Relaxed structures: Ga3PAs2

Films of Ga3PAs2 with (010) faces were cut to different thicknesses. Each has the bulk's composition, and bare surfaces. Indices refer to the conventional cell of the ordered crystal (Imm2). On the cubic axes of the simpler crystal in which P and As aren't told apart, (010) is of the type {110}. The in-plane lattice was held at the bulk's, and all atoms relaxed.

Ga3PAs2 (Imm2), relaxed in PBE+D3 (GPAW):
{"group": "Imm2", "cell": {"a": 3.999, "b": 11.994, "c": 5.652}, "sites": [["As", "4d", 0, 0.166, 0.0005], ["Ga", "2a", 0, 0, 0.2609], ["Ga", "4d", 0, 0.3377, 0.2445], ["P", "2b", 0, 0.5, 0.999]]}

Ga3PAs2 (Imm2), relaxed in r2SCAN (GPAW):
{"group": "Imm2", "cell": {"a": 3.968, "b": 11.902, "c": 5.609}, "sites": [["As", "4d", 0, 0.166, 0.9996], ["Ga", "2a", 0, 0, 0.74], ["Ga", "4d", 0, 0.3374, 0.755], ["P", "2b", 0, 0.5, 0.0008]]}

Ga3PAs2 (Imm2), relaxed in PBE (CP2K):
{"group": "Imm2", "cell": {"a": 4.018, "b": 12.054, "c": 5.682}, "sites": [["As", "4d", 0, 0.1656, 0.0002], ["Ga", "2a", 0, 0, 0.2636], ["Ga", "4d", 0, 0.3379, 0.2431], ["P", "2b", 0, 0.5, 0.9999]]}

The (010) surface of Ga3PAs2 (Imm2), 5.9 Å film, relaxed in PBE+D3 (GPAW):
6
Lattice="3.9974 0 0 0 5.6517 0 0 0 16.9344" pbc="T T F"
As 1.999 2.852 6.213
Ga 0 1.59 6.866
Ga 1.999 4.031 8.467
P 0 5.452 8.467
Ga 0 1.59 10.068
As 1.999 2.852 10.721

The (010) surface of Ga3PAs2 (Imm2), 5.9 Å film, relaxed in r2SCAN (GPAW):
6
Lattice="3.9683 0 0 0 5.6098 0 0 0 16.9344" pbc="T T F"
As 1.984 2.818 6.25
Ga 0 1.581 6.881
Ga 1.984 4.016 8.467
P 0 5.417 8.467
Ga 0 1.581 10.054
As 1.984 2.818 10.684

The (010) surface of Ga3PAs2 (Imm2), 11.8 Å film, relaxed in PBE+D3 (GPAW):
12
Lattice="3.9974 0 0 0 5.6517 0 0 0 22.8589" pbc="T T F"
As 1.999 2.901 6.168
Ga 0 1.704 6.926
Ga 1.999 4.184 8.319
P 0 5.545 8.451
Ga 0 1.285 10.423
As 1.999 2.749 10.374
Ga 1.999 4.111 12.436
As 0 5.575 12.485
P 1.999 2.719 14.408
Ga 0 1.359 14.54
Ga 1.999 4.53 15.933
As 0 0.075 16.691

The (010) surface of Ga3PAs2 (Imm2), 11.8 Å film, relaxed in r2SCAN (GPAW):
12
Lattice="3.9683 0 0 0 5.6098 0 0 0 22.8589" pbc="T T F"
As 1.984 2.869 6.237
Ga 0 1.69 6.964
Ga 1.984 4.157 8.355
P 0 5.506 8.474
Ga 0 1.282 10.431
As 1.984 2.729 10.389
Ga 1.984 4.087 12.428
As 0 5.534 12.47
P 1.984 2.701 14.385
Ga 0 1.352 14.504
Ga 1.984 4.495 15.895
As 0 0.064 16.621

The (010) surface of Ga3PAs2 (Imm2), 11.8 Å film, relaxed in PBE (CP2K):
12
Lattice="4.0189 0 0 0 5.6828 0 0 0 22.8589" pbc="T T F"
As 2.009 2.901 6.162
Ga 0 1.721 6.948
Ga 2.009 4.215 8.291
P 0 5.578 8.451
Ga 0 1.292 10.434
As 2.009 2.763 10.359
Ga 2.009 4.133 12.425
As 0 5.604 12.5
P 2.009 2.736 14.408
Ga 0 1.373 14.568
Ga 2.009 4.563 15.911
As 0 0.06 16.697

The (010) surface of Ga3PAs2 (Imm2), 17.8 Å film, relaxed in PBE+D3 (GPAW):
18
Lattice="3.9974 0 0 0 5.6517 0 0 0 28.7835" pbc="T T F"
As 1.999 2.935 6.135
Ga 0 1.733 6.883
Ga 1.999 4.21 8.292
P 0 5.572 8.403
Ga 0 1.32 10.364
As 1.999 2.783 10.354
Ga 1.999 4.141 12.43
As 0 5.59 12.412
Ga 0 1.421 14.392
P 1.999 2.766 14.392
Ga 1.999 4.141 16.353
As 0 5.59 16.372
Ga 0 1.32 18.419
As 1.999 2.783 18.43
P 0 5.572 20.38
Ga 1.999 4.21 20.491
Ga 0 1.733 21.901
As 1.999 2.935 22.649

The (010) surface of Ga3PAs2 (Imm2), 17.8 Å film, relaxed in r2SCAN (GPAW):
18
Lattice="3.9683 0 0 0 5.6098 0 0 0 28.7835" pbc="T T F"
As 1.984 2.901 6.227
Ga 0 1.718 6.945
Ga 1.984 4.182 8.35
P 0 5.533 8.453
Ga 0 1.316 10.401
As 1.984 2.762 10.391
Ga 1.984 4.115 12.444
As 0 5.549 12.426
Ga 0 1.406 14.392
P 1.984 2.746 14.392
Ga 1.984 4.115 16.339
As 0 5.549 16.358
Ga 0 1.316 18.383
As 1.984 2.762 18.393
P 0 5.533 20.331
Ga 1.984 4.182 20.433
Ga 0 1.718 21.839
As 1.984 2.901 22.556
